Relaxed structures from a DFT study of H on C's site in C (Fd-3m); neutral, H relaxed off the site

They can include metastable forms, forms that only their symmetry keeps from distorting, and reference structures, such as a clean host or a free molecule. Many lattices were held, and may come from another functional.

A supercell with the defect (63 C and 1 H atoms, net moment 1 μB), relaxed in r2SCAN:
64
Lattice="0 0 7.1222 0 -7.1222 0 7.1222 0 0" pbc="T T T"
C 4.006 -6.677 0.445
C 2.217 -4.908 0.443
C 5.784 -4.897 0.445
C 0.446 -3.116 0.445
C 4.008 -3.115 0.447
C 5.797 -1.321 0.446
C 2.24 -1.346 0.459
H 0.789 -6.983 0.788
C 3.114 -5.795 1.336
C 1.332 -4.013 1.331
C 4.888 -3.997 1.334
C 3.125 -2.235 1.336
C 6.687 -2.22 1.335
C 4.898 -0.442 1.335
C 6.572 -5.703 1.415
C 1.401 -0.499 1.4
C 2.244 -6.691 2.243
C 5.786 -6.675 2.224
C 0.444 -4.908 2.216
C 4.003 -4.897 2.224
C 2.226 -3.123 2.225
C 5.789 -3.112 2.223
C 0.46 -1.346 2.239
C 4.012 -1.337 2.227
C 1.337 -5.795 3.113
C 4.888 -5.787 3.124
C 3.115 -4.008 3.114
C 6.677 -4 3.121
C 1.337 -2.235 3.124
C 4.9 -2.225 3.115
C 3.128 -0.446 3.127
C 6.684 -0.444 3.114
C 0.446 -6.677 4.005
C 4.008 -6.678 4.007
C 2.225 -4.897 4.002
C 5.787 -4.896 4.006
C 0.448 -3.115 4.007
C 4.008 -3.116 4.007
C 2.228 -1.337 4.011
C 5.789 -1.333 4.004
C 3.125 -5.787 4.887
C 6.679 -5.786 4.893
C 1.335 -3.997 4.887
C 4.898 -4.006 4.897
C 3.116 -2.225 4.899
C 6.677 -2.229 4.892
C 1.336 -0.442 4.897
C 4.888 -0.444 4.887
C 2.225 -6.675 5.785
C 5.784 -6.673 5.783
C 0.446 -4.897 5.783
C 4.007 -4.896 5.786
C 2.224 -3.112 5.788
C 5.79 -3.116 5.789
C 0.447 -1.321 5.796
C 4.005 -1.333 5.788
C 1.416 -5.703 6.571
C 6.586 -0.505 6.585
C 4.894 -5.786 6.678
C 3.122 -4 6.676
C 6.681 -4.008 6.68
C 1.336 -2.22 6.686
C 4.893 -2.229 6.676
C 3.115 -0.444 6.683

A supercell with the defect (215 C and 1 H atoms, net moment 1 μB), relaxed in r2SCAN:
216
Lattice="0 0 10.6834 0 -10.6834 0 10.6834 0 0" pbc="T T T"
C 4.006 -10.239 0.445
C 7.566 -10.236 0.444
C 2.216 -8.47 0.442
C 5.785 -8.457 0.444
C 9.341 -8.457 0.445
C 0.443 -6.68 0.443
C 4.007 -6.676 0.444
C 7.561 -6.671 0.444
C 2.225 -4.897 0.445
C 5.787 -4.896 0.445
C 9.348 -4.895 0.444
C 0.446 -3.112 0.446
C 4.012 -3.121 0.447
C 7.566 -3.116 0.445
C 5.787 -1.336 0.445
C 9.356 -1.319 0.446
C 2.242 -1.347 0.459
H 0.789 -10.548 0.79
C 3.114 -9.357 1.336
C 6.674 -9.347 1.335
C 1.329 -7.575 1.329
C 4.895 -7.567 1.335
C 8.443 -7.555 1.335
C 3.114 -5.789 1.334
C 6.674 -5.784 1.335
C 10.237 -5.787 1.334
C 1.336 -4.006 1.336
C 4.899 -4.009 1.335
C 8.459 -4.004 1.335
C 3.129 -2.237 1.337
C 6.677 -2.225 1.335
C 10.247 -2.219 1.335
C 4.898 -0.446 1.337
C 8.456 -0.44 1.334
C 10.129 -9.262 1.417
C 1.402 -0.501 1.402
C 2.246 -10.253 2.246
C 5.787 -10.238 2.226
C 9.343 -10.235 2.226
C 0.442 -8.468 2.218
C 4.004 -8.46 2.223
C 7.562 -8.456 2.227
C 2.222 -6.682 2.222
C 5.785 -6.676 2.225
C 9.345 -6.675 2.225
C 0.445 -4.897 2.225
C 4.006 -4.899 2.226
C 7.567 -4.895 2.225
C 2.229 -3.121 2.229
C 5.789 -3.117 2.226
C 9.35 -3.112 2.223
C 0.459 -1.347 2.242
C 4.013 -1.339 2.23
C 7.569 -1.334 2.224
C 1.336 -9.356 3.114
C 4.896 -9.348 3.116
C 8.444 -9.347 3.128
C 3.113 -7.57 3.113
C 6.674 -7.566 3.116
C 10.235 -7.561 3.123
C 1.334 -5.789 3.114
C 4.895 -5.787 3.116
C 8.456 -5.784 3.116
C 3.117 -4.01 3.117
C 6.678 -4.006 3.116
C 10.239 -4.005 3.115
C 1.338 -2.237 3.129
C 4.9 -2.228 3.118
C 8.459 -2.223 3.114
C 3.131 -0.447 3.132
C 6.676 -0.445 3.116
C 10.244 -0.444 3.115
C 0.446 -10.239 4.006
C 4.013 -10.24 4.013
C 7.562 -10.238 4.011
C 2.223 -8.46 4.004
C 5.785 -8.457 4.006
C 9.345 -8.457 4.008
C 0.444 -6.675 4.007
C 4.005 -6.678 4.004
C 7.566 -6.676 4.005
C 2.226 -4.899 4.006
C 5.787 -4.897 4.006
C 9.348 -4.895 4.005
C 0.447 -3.121 4.012
C 4.008 -3.118 4.007
C 7.569 -3.115 4.005
C 2.23 -1.339 4.013
C 5.789 -1.336 4.007
C 9.349 -1.334 4.004
C 3.116 -9.348 4.896
C 6.674 -9.347 4.898
C 10.238 -9.348 4.896
C 1.335 -7.567 4.895
C 4.895 -7.567 4.895
C 8.456 -7.565 4.897
C 3.116 -5.787 4.895
C 6.676 -5.786 4.896
C 10.237 -5.784 4.897
C 1.335 -4.009 4.899
C 4.897 -4.007 4.897
C 8.458 -4.005 4.896
C 3.118 -2.228 4.9
C 6.678 -2.226 4.896
C 10.239 -2.226 4.897
C 1.337 -0.446 4.898
C 4.9 -0.445 4.9
C 8.457 -0.444 4.896
C 2.226 -10.238 5.786
C 5.787 -10.238 5.787
C 9.347 -10.237 5.785
C 0.444 -8.457 5.785
C 4.006 -8.457 5.785
C 7.566 -8.456 5.786
C 2.226 -6.676 5.785
C 5.786 -6.676 5.786
C 9.347 -6.675 5.786
C 0.445 -4.896 5.786
C 4.006 -4.897 5.786
C 7.567 -4.896 5.786
C 2.227 -3.117 5.788
C 5.787 -3.116 5.787
C 9.348 -3.116 5.786
C 0.445 -1.336 5.787
C 4.008 -1.336 5.788
C 7.567 -1.335 5.786
C 1.335 -9.347 6.674
C 4.898 -9.347 6.674
C 8.456 -9.346 6.674
C 3.117 -7.565 6.674
C 6.676 -7.566 6.676
C 10.237 -7.565 6.674
C 1.335 -5.783 6.674
C 4.896 -5.786 6.676
C 8.457 -5.785 6.677
C 3.116 -4.006 6.678
C 6.677 -4.006 6.677
C 10.238 -4.006 6.676
C 1.335 -2.225 6.677
C 4.896 -2.226 6.678
C 8.457 -2.226 6.675
C 3.117 -0.445 6.676
C 6.674 -0.444 6.674
C 10.238 -0.444 6.675
C 0.444 -10.237 7.565
C 4.011 -10.238 7.561
C 7.561 -10.236 7.561
C 2.227 -8.456 7.562
C 5.786 -8.456 7.565
C 9.347 -8.456 7.565
C 0.444 -6.671 7.561
C 4.006 -6.676 7.566
C 7.567 -6.676 7.567
C 2.226 -4.895 7.567
C 5.786 -4.896 7.567
C 9.347 -4.895 7.567
C 0.445 -3.116 7.566
C 4.006 -3.115 7.568
C 7.567 -3.115 7.567
C 2.224 -1.334 7.568
C 5.786 -1.335 7.567
C 9.346 -1.334 7.564
C 3.128 -9.347 8.444
C 1.335 -7.555 8.442
C 8.443 -0.444 8.443
C 6.675 -9.346 8.456
C 10.237 -9.346 8.452
C 4.897 -7.565 8.455
C 8.457 -7.566 8.457
C 3.116 -5.784 8.456
C 6.677 -5.785 8.457
C 10.238 -5.785 8.457
C 1.335 -4.004 8.459
C 4.896 -4.005 8.458
C 8.457 -4.005 8.457
C 3.114 -2.223 8.459
C 6.675 -2.226 8.456
C 10.236 -2.229 8.451
C 1.334 -0.44 8.455
C 4.896 -0.444 8.457
C 2.226 -10.235 9.343
C 5.786 -10.237 9.347
C 9.341 -10.233 9.341
C 0.445 -8.457 9.34
C 4.008 -8.457 9.345
C 7.565 -8.456 9.347
C 2.225 -6.675 9.345
C 5.786 -6.675 9.346
C 9.348 -6.678 9.348
C 0.445 -4.895 9.348
C 4.005 -4.895 9.347
C 7.567 -4.896 9.347
C 5.786 -3.115 9.347
C 9.348 -3.115 9.347
C 4.005 -1.333 9.349
C 7.564 -1.334 9.346
C 2.223 -3.112 9.35
C 0.445 -1.32 9.354
C 1.415 -9.264 10.129
C 10.145 -0.503 10.144
C 4.896 -9.348 10.238
C 8.452 -9.346 10.237
C 3.122 -7.562 10.235
C 6.674 -7.565 10.237
C 10.239 -7.57 10.239
C 1.334 -5.787 10.238
C 4.897 -5.785 10.237
C 8.457 -5.785 10.238
C 3.115 -4.005 10.239
C 6.676 -4.006 10.237
C 10.239 -4.004 10.239
C 1.335 -2.219 10.247
C 4.897 -2.226 10.239
C 8.451 -2.229 10.236
C 3.115 -0.444 10.244
C 6.675 -0.444 10.238

A supercell with the defect (63 C and 1 H atoms, net moment 1 μB), relaxed in HSE06 with r2SCAN's correction to the forces for the k-mesh:
64
Lattice="0 0 7.0868 0 -7.0868 0 7.0868 0 0" pbc="T T T"
C 3.985 -6.643 0.44
C 2.204 -4.883 0.439
C 5.752 -4.871 0.439
C 0.442 -3.1 0.44
C 3.986 -3.099 0.443
C 5.767 -1.312 0.443
C 2.228 -1.339 0.454
H 0.783 -6.946 0.782
C 3.095 -5.764 1.328
C 1.322 -3.991 1.323
C 4.861 -3.975 1.327
C 3.107 -2.222 1.329
C 6.651 -2.207 1.327
C 4.87 -0.438 1.328
C 6.538 -5.675 1.403
C 1.393 -0.496 1.394
C 2.233 -6.656 2.231
C 5.754 -6.642 2.211
C 0.441 -4.882 2.203
C 3.982 -4.872 2.21
C 2.214 -3.107 2.212
C 5.759 -3.096 2.209
C 0.456 -1.339 2.226
C 3.991 -1.33 2.214
C 1.327 -5.764 3.096
C 4.86 -5.756 3.107
C 3.097 -3.986 3.098
C 6.641 -3.979 3.103
C 1.328 -2.222 3.108
C 4.873 -2.212 3.099
C 3.11 -0.442 3.111
C 6.648 -0.44 3.097
C 0.443 -6.643 3.983
C 3.987 -6.644 3.985
C 2.212 -4.872 3.98
C 5.757 -4.871 3.983
C 0.445 -3.099 3.984
C 3.986 -3.1 3.984
C 2.216 -1.33 3.988
C 5.759 -1.326 3.982
C 3.106 -5.756 4.862
C 6.642 -5.755 4.867
C 1.326 -3.975 4.862
C 4.87 -3.983 4.872
C 3.098 -2.212 4.874
C 6.641 -2.215 4.867
C 1.327 -0.438 4.871
C 4.861 -0.439 4.863
C 0.441 -4.871 5.749
C 2.214 -6.643 5.752
C 5.753 -6.637 5.75
C 3.985 -4.871 5.755
C 2.211 -3.097 5.757
C 5.759 -3.099 5.757
C 0.445 -1.313 5.764
C 3.985 -1.326 5.757
C 1.402 -5.676 6.538
C 4.866 -5.755 6.643
C 3.102 -3.979 6.642
C 6.644 -3.986 6.645
C 4.866 -2.215 6.642
C 6.553 -0.494 6.553
C 3.096 -0.44 6.649
C 1.326 -2.207 6.652

A supercell with the defect (63 C and 1 H atoms, net moment 1 μB), relaxed in PBEsol with r2SCAN's correction to the forces for the k-mesh:
64
Lattice="0 0 7.1099 0 -7.1099 0 7.1099 0 0" pbc="T T T"
C 3.998 -6.664 0.441
C 2.191 -4.916 0.444
C 5.773 -4.888 0.442
C 0.444 -3.109 0.441
C 3.999 -3.11 0.446
C 5.804 -1.298 0.447
C 2.236 -1.344 0.459
H 0.781 -6.973 0.815
C 3.102 -5.786 1.332
C 1.323 -4.005 1.328
C 4.877 -3.988 1.33
C 3.119 -2.23 1.333
C 6.676 -2.21 1.331
C 4.89 -0.436 1.331
C 6.568 -5.696 1.398
C 1.404 -0.506 1.411
C 2.245 -6.683 2.245
C 5.778 -6.661 2.214
C 0.44 -4.9 2.207
C 3.994 -4.889 2.215
C 2.221 -3.119 2.218
C 5.779 -3.105 2.214
C 0.462 -1.349 2.241
C 4.007 -1.334 2.22
C 1.332 -5.783 3.105
C 4.876 -5.774 3.115
C 3.107 -4 3.107
C 6.662 -3.99 3.112
C 1.333 -2.233 3.12
C 4.89 -2.219 3.107
C 3.124 -0.444 3.123
C 6.671 -0.442 3.106
C 0.444 -6.665 3.993
C 4.001 -6.666 4
C 2.218 -4.888 3.994
C 5.774 -4.885 3.992
C 0.446 -3.111 3.999
C 3.999 -3.11 3.996
C 2.226 -1.337 4.001
C 5.778 -1.329 3.995
C 3.113 -5.774 4.879
C 6.661 -5.771 4.875
C 1.329 -3.988 4.876
C 4.885 -3.995 4.886
C 3.109 -2.22 4.889
C 6.662 -2.221 4.882
C 1.333 -0.442 4.881
C 4.877 -0.44 4.876
C 2.211 -6.666 5.775
C 5.776 -6.657 5.767
C 0.439 -4.889 5.766
C 3.996 -4.888 5.774
C 2.216 -3.107 5.777
C 5.779 -3.107 5.776
C 0.448 -1.311 5.784
C 3.998 -1.327 5.776
C 1.374 -5.712 6.558
C 6.595 -0.47 6.568
C 4.882 -5.773 6.665
C 3.106 -3.996 6.659
C 6.664 -3.996 6.666
C 1.33 -2.212 6.675
C 4.886 -2.216 6.659
C 3.104 -0.441 6.673
